Relaxed structures: MnFeAl4

Superlattices of MnFeAl4 and CoFeAl4 were built with (001) interfaces. Each has n planes of Mn and then n of Co, and n was varied. Each stands free: its atoms and lattice relaxed, so the two kinds of layer share one in-plane lattice. The two pure crystals are given unstrained, in the same structure.

MnFeAl4 (P4/mmm), spin-polarized, relaxed in BEEF-vdW (VASP):
{"group": "P4/mmm", "cell": {"a": 3.022, "c": 8.575}, "sites": [["Al", "2g", 0, 0, 0.348], ["Al", "2h", 0.5, 0.5, 0.1561], ["Fe", "1d", 0.5, 0.5, 0.5], ["Mn", "1a", 0, 0, 0]]}

MnFeAl4 (P4/mmm), spin-polarized, relaxed in r2SCAN (our DFT code) (doubtful):
{"group": "P4/mmm", "cell": {"a": 3.012, "c": 8.744}, "sites": [["Al", "2g", 0, 0, 0.3532], ["Al", "2h", 0.5, 0.5, 0.1649], ["Fe", "1d", 0.5, 0.5, 0.5], ["Mn", "1a", 0, 0, 0]]}

MnFeAl4 (P4/mmm), spin-polarized, relaxed in HSE06 (our DFT code):
{"group": "P4/mmm", "cell": {"a": 2.99, "c": 8.581}, "sites": [["Al", "2g", 0, 0, 0.3509], ["Al", "2h", 0.5, 0.5, 0.1541], ["Fe", "1d", 0.5, 0.5, 0.5], ["Mn", "1a", 0, 0, 0]]}

MnCoFe2Al8 (P4/mmm), 1 + 1 superlattice, spin-polarized, relaxed in BEEF-vdW (VASP):
{"group": "P4/mmm", "cell": {"a": 3.026, "c": 16.978}, "sites": [["Al", "2g", 0, 0, 0.1732], ["Al", "2g", 0, 0, 0.3264], ["Al", "2h", 0.5, 0.5, 0.0776], ["Al", "2h", 0.5, 0.5, 0.4222], ["Co", "1a", 0, 0, 0], ["Fe", "2h", 0.5, 0.5, 0.248], ["Mn", "1b", 0, 0, 0.5]]}

MnCoFe2Al8 (P4/mmm), 1 + 1 superlattice, spin-polarized, relaxed in r2SCAN (our DFT code) (doubtful):
{"group": "P4/mmm", "cell": {"a": 3.007, "c": 17.083}, "sites": [["Al", "2g", 0, 0, 0.1708], ["Al", "2g", 0, 0, 0.3211], ["Al", "2h", 0.5, 0.5, 0.0761], ["Al", "2h", 0.5, 0.5, 0.417], ["Co", "1a", 0, 0, 0], ["Fe", "2h", 0.5, 0.5, 0.2443], ["Mn", "1b", 0, 0, 0.5]]}

MnCoFe2Al8 (P4/mmm), 1 + 1 superlattice, spin-polarized, relaxed in HSE06 (our DFT code):
{"group": "P4/mmm", "cell": {"a": 2.992, "c": 16.987}, "sites": [["Al", "2g", 0, 0, 0.1741], ["Al", "2g", 0, 0, 0.3247], ["Al", "2h", 0.5, 0.5, 0.0764], ["Al", "2h", 0.5, 0.5, 0.4228], ["Co", "1a", 0, 0, 0], ["Fe", "2h", 0.5, 0.5, 0.2481], ["Mn", "1b", 0, 0, 0.5]]}

MnCoFe2Al8 (P4/mmm), 2 + 2 superlattice, spin-polarized, relaxed in PBEsol (our DFT code):
{"group": "P4/mmm", "cell": {"a": 2.993, "c": 33.809}, "sites": [["Al", "2g", 0, 0, 0.0379], ["Al", "2g", 0, 0, 0.2106], ["Al", "2g", 0, 0, 0.2867], ["Al", "2g", 0, 0, 0.4619], ["Al", "2h", 0.5, 0.5, 0.086], ["Al", "2h", 0.5, 0.5, 0.1623], ["Al", "2h", 0.5, 0.5, 0.3353], ["Al", "2h", 0.5, 0.5, 0.4131], ["Co", "2g", 0, 0, 0.1238], ["Fe", "1c", 0.5, 0.5, 0], ["Fe", "1d", 0.5, 0.5, 0.5], ["Fe", "2h", 0.5, 0.5, 0.2477], ["Mn", "2g", 0, 0, 0.3738]]}

MnCoFe2Al8 (P4/mmm), 2 + 2 superlattice, spin-polarized, relaxed in HSE06 (our DFT code) (doubtful):
{"group": "P4/mmm", "cell": {"a": 2.994, "c": 33.969}, "sites": [["Al", "2g", 0, 0, 0.0373], ["Al", "2g", 0, 0, 0.2114], ["Al", "2g", 0, 0, 0.2867], ["Al", "2g", 0, 0, 0.4624], ["Al", "2h", 0.5, 0.5, 0.0859], ["Al", "2h", 0.5, 0.5, 0.1625], ["Al", "2h", 0.5, 0.5, 0.3358], ["Al", "2h", 0.5, 0.5, 0.4132], ["Co", "2g", 0, 0, 0.124], ["Fe", "1c", 0.5, 0.5, 0], ["Fe", "1d", 0.5, 0.5, 0.5], ["Fe", "2h", 0.5, 0.5, 0.248], ["Mn", "2g", 0, 0, 0.3738]]}

CoFeAl4 (P4/mmm), spin-polarized, relaxed in r2SCAN (VASP) (doubtful):
{"group": "P4/mmm", "cell": {"a": 3.004, "c": 8.353}, "sites": [["Al", "2g", 0, 0, 0.3482], ["Al", "2h", 0.5, 0.5, 0.1559], ["Co", "1a", 0, 0, 0], ["Fe", "1d", 0.5, 0.5, 0.5]]}

CoFeAl4 (P4/mmm), spin-polarized, relaxed in HSE06 (our DFT code) (doubtful):
{"group": "P4/mmm", "cell": {"a": 3.006, "c": 8.393}, "sites": [["Al", "2g", 0, 0, 0.349], ["Al", "2h", 0.5, 0.5, 0.1545], ["Co", "1a", 0, 0, 0], ["Fe", "1d", 0.5, 0.5, 0.5]]}
